Relaxed structures: Mg4ZnO5

Films of Mg4ZnO5 with (110) faces were cut to different thicknesses. Each has the bulk's composition, and bare surfaces. Indices refer to the conventional cell of the ordered crystal (C2/m). On the cubic axes of the simpler crystal in which Mg and Zn aren't told apart, (110) is of the type {321}. The in-plane lattice was held at the bulk's, and all atoms relaxed.

The (110) surface of Mg4ZnO5 (C2/m), 5.6 Å film, relaxed in PBEsol (VASP):
20
Lattice="5.1709 0 0 -1.7213 6.4467 0 0 0 18.0928" pbc="T T F"
O 1.19 0.325 6.5
Mg 2.95 3.636 6.735
O 3.748 2.005 7.164
Mg 0.283 5.244 7.298
Zn 4.738 0.366 7.511
O 1.242 3.527 7.593
Mg 2.019 1.453 7.936
O 3.787 4.693 8.122
Mg -0.452 2.913 8.73
O 1.264 6.19 8.751
O 0.458 1.181 9.342
Mg 2.174 4.458 9.362
O 3.106 2.678 9.971
Mg -0.297 5.918 10.156
O 0.481 3.843 10.5
Zn 3.876 0.558 10.582
Mg 1.439 2.127 10.795
O 3.145 5.366 10.929
Mg 3.943 3.735 11.358
O 2.254 0.599 11.593

The (110) surface of Mg4ZnO5 (C2/m), 8.5 Å film, relaxed in PBEsol (VASP):
30
Lattice="5.1709 0 0 -1.7213 6.4467 0 0 0 20.9163" pbc="T T F"
O 1.208 0.327 6.512
Mg 3.006 3.714 6.774
O 3.777 2.068 7.152
Mg 0.329 5.261 7.284
Zn 4.751 0.441 7.466
O 1.281 3.559 7.579
Mg 2.07 1.503 8.01
O 3.858 4.71 8.234
O 1.316 6.199 8.724
Mg -0.431 2.918 8.776
O 0.487 1.175 9.327
Mg 2.151 4.39 9.362
O 3.008 2.538 9.911
Mg -0.488 5.768 9.926
Zn 3.875 0.693 10.458
O 0.429 3.916 10.458
Mg 1.347 2.065 10.99
O 3.022 5.295 11.005
O 2.093 0.211 11.589
Mg 3.879 3.443 11.555
Mg 1.29 4.915 12.14
O 4.713 1.634 12.192
O 2.171 3.123 12.683
Mg -1.211 6.33 12.907
O -0.422 4.274 13.337
Zn 3 0.945 13.45
Mg 0.529 2.572 13.632
O 2.252 5.765 13.764
Mg 3.024 4.119 14.142
O 1.372 1.059 14.404

The (110) surface of Mg4ZnO5 (C2/m), 11.3 Å film, relaxed in PBEsol (VASP):
40
Lattice="5.1709 0 0 -1.7213 6.4467 0 0 0 23.7397" pbc="T T F"
O 1.201 0.315 6.505
Mg 3.01 3.719 6.777
O 3.775 2.07 7.154
Mg 0.33 5.255 7.28
Zn 4.747 0.441 7.462
O 1.282 3.555 7.575
Mg 2.06 1.504 7.997
O 3.86 4.71 8.242
O 1.321 6.195 8.713
Mg -0.433 2.918 8.786
O 0.485 1.166 9.319
Mg 2.152 4.38 9.366
O 3.006 2.545 9.921
Mg -0.479 5.763 9.914
Zn 3.854 0.707 10.427
O 0.43 3.921 10.45
Mg 1.326 2.068 11.014
O 3.014 5.286 11.027
O 2.109 0.21 11.576
Mg 3.886 3.434 11.593
Mg 1.28 4.861 12.147
O -0.393 1.639 12.163
O 2.152 3.009 12.713
Mg -1.331 6.227 12.726
Zn 3.034 1.141 13.313
O -0.435 4.374 13.29
Mg 0.475 2.532 13.826
O 2.16 5.75 13.819
O 1.232 0.682 14.421
Mg 3.014 3.915 14.374
O 3.845 2.1 15.026
Mg 0.428 5.378 14.954
O 1.306 3.585 15.497
Mg 4.827 0.345 15.743
O 3.884 4.74 16.164
Zn 2.14 1.407 16.278
Mg -0.335 3.04 16.46
O 1.391 6.225 16.585
Mg 2.156 4.576 16.962
O 0.515 1.533 17.235
